Relaxed structures: Sc3In2N5

In Sc3In2N5, one N atom in 15 (next to 4 In and 2 Sc) was replaced by C or O. All runs used one cell of 30 atoms, in which the atoms and the lattice relaxed.

C substituting for N (next to 4 In and 2 Sc) in Sc3In2N5 (C2/m), 1 in 15, relaxed in PBE (VASP):
{"group": "C2/m", "cell": {"a": 10.786, "b": 9.743, "c": 7.958, "beta": 118.47}, "sites": [["C", "2a", 0, 0, 0], ["In", "4i", 0.0994, 0.5, 0.8957], ["In", "8j", 0.0978, 0.1654, 0.8945], ["N", "4g", 0, 0.3348, 0], ["N", "4i", 0.1055, 0.5, 0.41], ["N", "4i", 0.201, 0, 0.7864], ["N", "8j", 0.1072, 0.167, 0.413], ["N", "8j", 0.1971, 0.3323, 0.7883], ["Sc", "2c", 0, 0, 0.5], ["Sc", "4h", 0, 0.3324, 0.5], ["Sc", "4i", 0.2032, 0, 0.3056], ["Sc", "8j", 0.2014, 0.334, 0.3026]]}

O substituting for N (next to 4 In and 2 Sc) in Sc3In2N5 (C2/m), 1 in 15, relaxed in PBE (VASP):
{"group": "C2/m", "cell": {"a": 10.786, "b": 9.778, "c": 7.947, "beta": 119.49}, "sites": [["In", "4i", 0.0995, 0.5, 0.8961], ["In", "8j", 0.101, 0.17, 0.8927], ["N", "4g", 0, 0.3308, 0], ["N", "4i", 0.1065, 0.5, 0.4087], ["N", "4i", 0.1988, 0, 0.7942], ["N", "8j", 0.1053, 0.1662, 0.4074], ["N", "8j", 0.2021, 0.3353, 0.7917], ["O", "2a", 0, 0, 0], ["Sc", "2c", 0, 0, 0.5], ["Sc", "4h", 0, 0.3332, 0.5], ["Sc", "4i", 0.2045, 0, 0.3116], ["Sc", "8j", 0.1994, 0.3321, 0.303]]}
